Relaxed structures: Sb4SeTe5

One point defect at a time was put into a sheet of Sb4SeTe5: Se-on-Sb antisite (next to 1 Se and 5 Te); Te vacancy (site 2 of 3); Se-on-Te antisite (site 2 of 3). The perfect cell has 20 atoms. Its lattice was held, and the atoms relaxed.

A neutral Se-on-Sb antisite (next to 1 Se and 5 Te) in a sheet of Sb4SeTe5, 20-atom cell, relaxed in PBE (GPAW):
20
Lattice="7.3754 4.2584 0 -7.3754 4.2584 0 0 0 20.3696" pbc="T T F"
Te -1.3 2.168 6.491
Te -1.3 6.348 6.491
Te -4.982 4.258 6.574
Te 2.424 4.258 6.554
Sb 4.963 4.258 8.122
Sb 1.134 2.121 8.222
Sb 1.134 6.396 8.222
Sb -2.502 4.258 8.414
Se -0.1 4.258 10.021
Se 7.346 4.258 10.067
Te 3.602 2.213 10.238
Te 3.602 6.303 10.238
Sb -1.147 2.163 11.88
Sb -4.919 4.258 11.946
Sb -1.147 6.354 11.88
Se 2.494 4.258 13.084
Te -2.469 4.258 13.614
Te 1.114 2.155 13.885
Te 5.691 4.258 13.868
Te 1.114 6.362 13.885

A neutral Te vacancy (site 2 of 3) in a sheet of Sb4SeTe5, 20-atom cell, relaxed in PBE (GPAW):
19
Lattice="7.3754 4.2584 0 -7.3754 4.2584 0 0 0 20.3696" pbc="T T F"
Te -1.229 2.129 6.51
Te -1.184 6.388 6.474
Te -4.98 4.257 6.65
Te 2.396 4.259 6.65
Sb -2.434 4.266 8.162
Sb 4.941 4.251 8.162
Sb 1.201 2.129 8.369
Sb 1.148 6.388 8.42
Te -3.674 2.129 10.162
Se -0.002 4.282 10.178
Se -0.002 8.493 10.178
Te 3.675 2.129 10.297
Sb -5.02 4.225 12.045
Sb 2.356 4.291 12.045
Sb -0.947 6.388 12.083
Sb -1.196 2.129 12.169
Te 4.929 4.219 13.706
Te -2.446 4.298 13.706
Te 1.248 2.129 13.84

A neutral Se-on-Te antisite (site 2 of 3) in a sheet of Sb4SeTe5, 20-atom cell, relaxed in PBE (GPAW):
20
Lattice="7.3754 4.2584 0 -7.3754 4.2584 0 0 0 20.3696" pbc="T T F"
Te -1.223 2.129 6.491
Te -1.223 6.388 6.493
Te -4.937 4.266 6.637
Te 2.438 4.25 6.637
Sb -2.417 4.266 8.235
Sb 4.958 4.251 8.235
Sb 1.18 2.129 8.338
Sb 1.167 6.388 8.368
Te -3.683 2.129 10.191
Te 3.683 2.129 10.214
Se 0.007 4.277 10.197
Se 0.007 8.498 10.197
Sb -1.125 6.388 12.041
Sb -1.173 2.129 12.11
Sb -4.983 4.223 12.134
Sb 2.393 4.294 12.134
Se 1.216 6.388 13.625
Te -2.439 4.252 13.76
Te 4.937 4.264 13.76
Te 1.219 2.129 13.898
